Ti2SiSn (Pmn21)

The starting structure is that of TiSi (Pnma), with 1/2 of the Si replaced by Sn in one ordered arrangement.

GPAW relaxed the cell in PBE, with GPAW's PBE PAW data sets, plane waves to 550 eV, Gaussian smearing of 0.1 eV. A copy was also relaxed with the machine-learned potential PET-MAD-S 1.6.

Computing times, on virtual CPUs of a shared server
Method | k-points | One run
PBE (GPAW) | 10×5×7 | 2 min on 6 CPUs
PET-MAD-S 1.6 | n/a | under 1 s on 1 CPU
One run is the wall time to compute the 8-atom cell from scratch, at fixed geometry with those k-points, plus any analysis of its bands, orbitals and charges, which differs between methods.

The density of states is a broadened average over interpolated bands, and can be 20% or more from the value at the Fermi level itself. The orbitals' densities at the program's own Fermi level add up to more than the PBE density of states. Two such values in three are over 10% too low, and some by half.

Method | Formation energy (eV/atom) | Volume per atom (Å³) | Bulk modulus (GPa) | Density of states at E_F (states/eV per atom)
PBE | −0.377 | 17.79 | n/a | 0.40
PET-MAD-S 1.6 | −0.406 | 17.68 | 110 | n/a

It has no band gap in PBE, and the states at the Fermi level are mainly Ti d.

At 0 K, PET-MAD-S 1.6 finds no imaginary vibration in a supercell of 32 atoms.

Orthorhombic, Pmn21 (No. 31), with a = 3.825 Å, b = 6.943 Å, c = 5.360 Å
Si 2a (0, 0.689, 0.671)
Ti 2a (0, 0.098, 0.358), 2a (0, 0.561, 0.126)
Sn 2a (0, 0.196, 0.845)